Relaxed structures: ScInAlN3

A uniaxial stress strained ScInAlN3 along [0001]. Positive strain is tensile. Indices refer to the conventional cell of the ordered crystal (P3m1). The atoms and the rest of the lattice relaxed, so that the only stress is the imposed one.

ScInAlN3 (P3m1), -2.4% uniaxial strain along [0001], relaxed in r2SCAN (VASP):
{"group": "P3m1", "cell": {"a": 3.423, "c": 15.807}, "sites": [["Al", "1a", 0, 0, 0.838], ["Al", "1c", "2/3", "1/3", 0.9829], ["In", "1a", 0, 0, 0.1514], ["In", "1c", "2/3", "1/3", 0.3352], ["N", "1a", 0, 0, 0.0115], ["N", "1a", 0, 0, 0.3815], ["N", "1a", 0, 0, 0.7209], ["N", "1c", "2/3", "1/3", 0.1973], ["N", "1c", "2/3", "1/3", 0.5541], ["N", "1c", "2/3", "1/3", 0.865], ["Sc", "1a", 0, 0, 0.5153], ["Sc", "1c", "2/3", "1/3", 0.6868]]}

ScInAlN3 (P3m1), -2.4% uniaxial strain along [0001], relaxed in PBEsol (VASP):
{"group": "P3m1", "cell": {"a": 3.418, "c": 15.705}, "sites": [["Al", "1a", 0, 0, 0.8373], ["Al", "1c", "2/3", "1/3", 0.9831], ["In", "1a", 0, 0, 0.1518], ["In", "1c", "2/3", "1/3", 0.3365], ["N", "1a", 0, 0, 0.0112], ["N", "1a", 0, 0, 0.3826], ["N", "1a", 0, 0, 0.7189], ["N", "1c", "2/3", "1/3", 0.1978], ["N", "1c", "2/3", "1/3", 0.5539], ["N", "1c", "2/3", "1/3", 0.8638], ["Sc", "1a", 0, 0, 0.5166], ["Sc", "1c", "2/3", "1/3", 0.6865]]}

ScInAlN3 (P3m1), -1.2% uniaxial strain along [0001], relaxed in r2SCAN (VASP):
{"group": "P3m1", "cell": {"a": 3.408, "c": 16.001}, "sites": [["Al", "1a", 0, 0, 0.8378], ["Al", "1c", "2/3", "1/3", 0.9831], ["In", "1a", 0, 0, 0.1508], ["In", "1c", "2/3", "1/3", 0.334], ["N", "1a", 0, 0, 0.0126], ["N", "1a", 0, 0, 0.3816], ["N", "1a", 0, 0, 0.722], ["N", "1c", "2/3", "1/3", 0.198], ["N", "1c", "2/3", "1/3", 0.5543], ["N", "1c", "2/3", "1/3", 0.8662], ["Sc", "1a", 0, 0, 0.5139], ["Sc", "1c", "2/3", "1/3", 0.6857]]}

ScInAlN3 (P3m1), -1.2% uniaxial strain along [0001], relaxed in PBEsol (VASP):
{"group": "P3m1", "cell": {"a": 3.403, "c": 15.898}, "sites": [["Al", "1a", 0, 0, 0.8371], ["Al", "1c", "2/3", "1/3", 0.9833], ["In", "1a", 0, 0, 0.1513], ["In", "1c", "2/3", "1/3", 0.3352], ["N", "1a", 0, 0, 0.0124], ["N", "1a", 0, 0, 0.3827], ["N", "1a", 0, 0, 0.72], ["N", "1c", "2/3", "1/3", 0.1984], ["N", "1c", "2/3", "1/3", 0.5541], ["N", "1c", "2/3", "1/3", 0.8651], ["Sc", "1a", 0, 0, 0.515], ["Sc", "1c", "2/3", "1/3", 0.6853]]}

ScInAlN3 (P3m1), +1.2% uniaxial strain along [0001], relaxed in r2SCAN (VASP):
{"group": "P3m1", "cell": {"a": 3.382, "c": 16.39}, "sites": [["Al", "1a", 0, 0, 0.8375], ["Al", "1c", "2/3", "1/3", 0.9833], ["In", "1a", 0, 0, 0.1499], ["In", "1c", "2/3", "1/3", 0.332], ["N", "1a", 0, 0, 0.0144], ["N", "1a", 0, 0, 0.382], ["N", "1a", 0, 0, 0.7237], ["N", "1c", "2/3", "1/3", 0.199], ["N", "1c", "2/3", "1/3", 0.5546], ["N", "1c", "2/3", "1/3", 0.8683], ["Sc", "1a", 0, 0, 0.5115], ["Sc", "1c", "2/3", "1/3", 0.6839]]}

ScInAlN3 (P3m1), +1.2% uniaxial strain along [0001], relaxed in PBEsol (VASP):
{"group": "P3m1", "cell": {"a": 3.376, "c": 16.284}, "sites": [["Al", "1a", 0, 0, 0.8369], ["Al", "1c", "2/3", "1/3", 0.9835], ["In", "1a", 0, 0, 0.1503], ["In", "1c", "2/3", "1/3", 0.333], ["N", "1a", 0, 0, 0.0144], ["N", "1a", 0, 0, 0.3829], ["N", "1a", 0, 0, 0.722], ["N", "1c", "2/3", "1/3", 0.1994], ["N", "1c", "2/3", "1/3", 0.5544], ["N", "1c", "2/3", "1/3", 0.8674], ["Sc", "1a", 0, 0, 0.5124], ["Sc", "1c", "2/3", "1/3", 0.6834]]}

ScInAlN3 (P3m1), +2.4% uniaxial strain along [0001], relaxed in r2SCAN (VASP):
{"group": "P3m1", "cell": {"a": 3.37, "c": 16.584}, "sites": [["Al", "1a", 0, 0, 0.8375], ["Al", "1c", "2/3", "1/3", 0.9833], ["In", "1a", 0, 0, 0.1494], ["In", "1c", "2/3", "1/3", 0.3312], ["N", "1a", 0, 0, 0.015], ["N", "1a", 0, 0, 0.3821], ["N", "1a", 0, 0, 0.7245], ["N", "1c", "2/3", "1/3", 0.1993], ["N", "1c", "2/3", "1/3", 0.5548], ["N", "1c", "2/3", "1/3", 0.8691], ["Sc", "1a", 0, 0, 0.5106], ["Sc", "1c", "2/3", "1/3", 0.6832]]}

ScInAlN3 (P3m1), +2.4% uniaxial strain along [0001], relaxed in PBEsol (VASP):
{"group": "P3m1", "cell": {"a": 3.364, "c": 16.478}, "sites": [["Al", "1a", 0, 0, 0.8368], ["Al", "1c", "2/3", "1/3", 0.9836], ["In", "1a", 0, 0, 0.1499], ["In", "1c", "2/3", "1/3", 0.3321], ["N", "1a", 0, 0, 0.0151], ["N", "1a", 0, 0, 0.383], ["N", "1a", 0, 0, 0.7228], ["N", "1c", "2/3", "1/3", 0.1999], ["N", "1c", "2/3", "1/3", 0.5546], ["N", "1c", "2/3", "1/3", 0.8683], ["Sc", "1a", 0, 0, 0.5114], ["Sc", "1c", "2/3", "1/3", 0.6826]]}

ScInAlN3 (P3m1), +2.4% uniaxial strain along [0001], other dimensions held, relaxed in r2SCAN (VASP):
{"group": "P3m1", "cell": {"a": 3.396, "c": 16.584}, "sites": [["Al", "1a", 0, 0, 0.8373], ["Al", "1c", "2/3", "1/3", 0.9832], ["In", "1a", 0, 0, 0.1499], ["In", "1c", "2/3", "1/3", 0.3317], ["N", "1a", 0, 0, 0.0148], ["N", "1a", 0, 0, 0.382], ["N", "1a", 0, 0, 0.724], ["N", "1c", "2/3", "1/3", 0.1992], ["N", "1c", "2/3", "1/3", 0.5547], ["N", "1c", "2/3", "1/3", 0.8687], ["Sc", "1a", 0, 0, 0.5111], ["Sc", "1c", "2/3", "1/3", 0.6835]]}

ScInAlN3 (P3m1), +2.4% uniaxial strain along [0001], other dimensions held, relaxed in PBEsol (VASP):
{"group": "P3m1", "cell": {"a": 3.389, "c": 16.478}, "sites": [["Al", "1a", 0, 0, 0.8367], ["Al", "1c", "2/3", "1/3", 0.9835], ["In", "1a", 0, 0, 0.1503], ["In", "1c", "2/3", "1/3", 0.3326], ["N", "1a", 0, 0, 0.0149], ["N", "1a", 0, 0, 0.3829], ["N", "1a", 0, 0, 0.7223], ["N", "1c", "2/3", "1/3", 0.1996], ["N", "1c", "2/3", "1/3", 0.5544], ["N", "1c", "2/3", "1/3", 0.8679], ["Sc", "1a", 0, 0, 0.5119], ["Sc", "1c", "2/3", "1/3", 0.683]]}
